RbCd3ZnPAs2 (Pmm2)

RbCd3ZnPAs2 was built from CsMg3ZnPAs2 (Pmm2) by replacing Cs by Rb, then replacing Mg by Cd.

Our DFT code relaxed the cell in r2SCAN, with our DFT code's soft PAW datasets, plane waves to 500 eV, Gaussian smearing of 0.02 eV. A copy was also relaxed with the hybrid HSE06 (our DFT code) and PBEsol (our DFT code).

Computing times, on virtual CPUs of a shared AMD EPYC server
Method | k-points | One run
r2SCAN (our DFT code) | 7×6×3 | 96 s on 1 CPU
r2SCAN (VASP) | 7×6×3 | not given
PBEsol (our DFT code) | 7×6×3 | 67 s on 1 CPU
LAK (VASP) | 7×6×3 | not given
r2SCANh (our DFT code) | 4×4×2 | 1.8 min on 2 CPUs
HSE06 (our DFT code) | 4×4×2 | 1.9 min on 1 CPU
One run is the wall time to compute the 8-atom cell from scratch, at fixed geometry with those k-points, plus any analysis of its bands, orbitals and charges, which differs between methods. Semilocal runs correct the energies, forces and stresses of r2SCANh (our DFT code) and HSE06 (our DFT code) for a coarse k-mesh, and a single run's time leaves them out.

A machine-learned potential finds that this structure, once disturbed, distorts and gains at least 9 meV per atom. The formation energy's elemental references include orthorhombic P. The HSE06 k-mesh is coarse, which can put its gap about 0.1 eV off.

Orthorhombic, Pmm2 (No. 25), with a = 4.340 Å, b = 4.451 Å, c = 10.528 Å
Cd 1b (0, 1/2, 0.3460), 1c (1/2, 0, 0.3353), 1c (1/2, 0, 0.6543)
P 1a (0, 0, 0.5060)
Zn 1b (0, 1/2, 0.6673)
As 1d (1/2, 1/2, 0.1932), 1d (1/2, 1/2, 0.7940)
Rb 1a (0, 0, 0.9974)

Method | Band gap (eV) | Formation energy (eV/atom) | Volume per atom (Å³) | Harmonic-mean electron mass (m_e)
r2SCAN | 0.52 | −0.318 | 25.42 | 0.214
HSE06 | 0.83 | −0.300 | 25.81 | 0.176
PBEsol | 0.15 | −0.194 | 24.37 | n/a

In r2SCAN the valence edge is mainly As p and P p; the conduction edge is mainly Cd s and Zn s. r2SCAN+D4 in our DFT code has no result, as its dispersion term jumps near this geometry. mBEEF in the program VASP has no result, as its relaxation didn't settle in 14 steps.

At 0 K, PBEsol finds it unstable, with imaginary vibration at the zone centre (down to 113i cm⁻¹).